PtCuAl2 (P4mm)

PtCuAl2 was modelled from NiCuAl2 (P4mm; itself made from CuAl3 by substitution) by replacing Ni by Pt.

Method
Structure relaxed by PBE in the program VASP. Relaxed separately: the machine-learned potential MACE-MPA-0.

Computing times, on virtual CPUs of a shared server
Method | k-points | One run
PBE (VASP) | 12×12×7 | not given
r2SCAN (GPAW) | 12×12×7 | 3.1 min on 4 CPUs
MACE-MPA-0 | n/a | under 1 s on 1 CPU
One run is the wall time to compute the 4-atom cell from scratch, at fixed geometry with those k-points, plus any analysis of its bands, orbitals and charges, which differs between methods.

A machine-learned potential finds that this structure, once disturbed, distorts and gains at least 9 meV per atom. The density of states is a broadened average over interpolated bands, and can be 20% or more from the value at the Fermi level itself. The Fermi velocity is from interpolated bands, which at times puts it 10 to 20% too low.

Structure
{"space_group": "P4mm (No. 99)", "abc_angstrom": [3.347, 3.347, 5.216], "angles": [90, 90, 90], "sites": [["Al", "1a", 0, 0, 0.4743], ["Al", "1b", 0.5, 0.5, 0.778], ["Pt", "1b", 0.5, 0.5, 0.2749], ["Cu", "1a", 0, 0, 0.9729]]}

Properties
Method | Formation energy (eV/atom) | Volume per atom (Å³) | Density of states at E_F (states/eV per atom) | Mean Fermi velocity (10⁵ m/s)
PBE | −0.568 | 14.61 | 0.26 | 8.5
MACE-MPA-0 | −0.552 | 14.54 | n/a | n/a

It has no band gap in PBE. The force field EAM has no result, as its cell changes shape by over a third as it relaxes.

Stability
At 0 K, MACE-MPA-0 finds it unstable against strain.